Relaxed structures: CoNiFeCu

Biaxial strain was applied to CoNiFeCu in the (001) plane. Positive strain is tensile. Indices refer to the conventional cell of the ordered crystal (Pmm2). The atoms and the rest of the lattice relaxed, so that the only stress is the imposed one.

CoNiFeCu (Pmm2), spin-polarized, relaxed in PBEsol (VASP):
{"group": "Pmm2", "cell": {"a": 2.458, "b": 8.039, "c": 4.37}, "sites": [["Co", "1b", 0, 0.5, 0.6562], ["Co", "1c", 0.5, 0, 0.1676], ["Cu", "2h", 0.5, 0.2499, 0.8378], ["Fe", "2g", 0, 0.2501, 0.3391], ["Ni", "1a", 0, 0, 0.6659], ["Ni", "1d", 0.5, 0.5, 0.1564]]}

CoNiFeCu (Pmm2), -1.5% biaxial strain in the (001) plane, spin-polarized, relaxed in PBEsol (VASP):
{"group": "Pmm2", "cell": {"a": 2.422, "b": 7.924, "c": 4.431}, "sites": [["Co", "1b", 0, 0.5, 0.6535], ["Co", "1c", 0.5, 0, 0.1639], ["Cu", "2h", 0.5, 0.2499, 0.8409], ["Fe", "2g", 0, 0.2501, 0.3422], ["Ni", "1a", 0, 0, 0.6616], ["Ni", "1d", 0.5, 0.5, 0.1548]]}

CoNiFeCu (Pmm2), +1.5% biaxial strain in the (001) plane, spin-polarized, relaxed in PBEsol (VASP):
{"group": "Pmm2", "cell": {"a": 2.496, "b": 8.165, "c": 4.32}, "sites": [["Co", "1b", 0, 0.5, 0.6575], ["Co", "1c", 0.5, 0, 0.1724], ["Cu", "2h", 0.5, 0.2501, 0.8349], ["Fe", "2g", 0, 0.2495, 0.3359], ["Ni", "1a", 0, 0, 0.6712], ["Ni", "1d", 0.5, 0.5, 0.1572]]}

CoNiFeCu (Pmm2), +3% biaxial strain in the (001) plane, spin-polarized, relaxed in PBEsol (VASP):
{"group": "Pmm2", "cell": {"a": 2.533, "b": 8.286, "c": 4.273}, "sites": [["Co", "1b", 0, 0.5, 0.6596], ["Co", "1c", 0.5, 0, 0.1762], ["Cu", "2h", 0.5, 0.2502, 0.832], ["Fe", "2g", 0, 0.2491, 0.333], ["Ni", "1a", 0, 0, 0.6758], ["Ni", "1d", 0.5, 0.5, 0.1586]]}

CoNiFeCu (Pmm2), +3% biaxial strain in the (001) plane, other dimensions held, spin-polarized, relaxed in PBEsol (VASP):
{"group": "Pmm2", "cell": {"a": 2.533, "b": 8.286, "c": 4.373}, "sites": [["Co", "1b", 0, 0.5, 0.6571], ["Co", "1c", 0.5, 0, 0.173], ["Cu", "2h", 0.5, 0.2501, 0.8347], ["Fe", "2g", 0, 0.2496, 0.3359], ["Ni", "1a", 0, 0, 0.6716], ["Ni", "1d", 0.5, 0.5, 0.157]]}
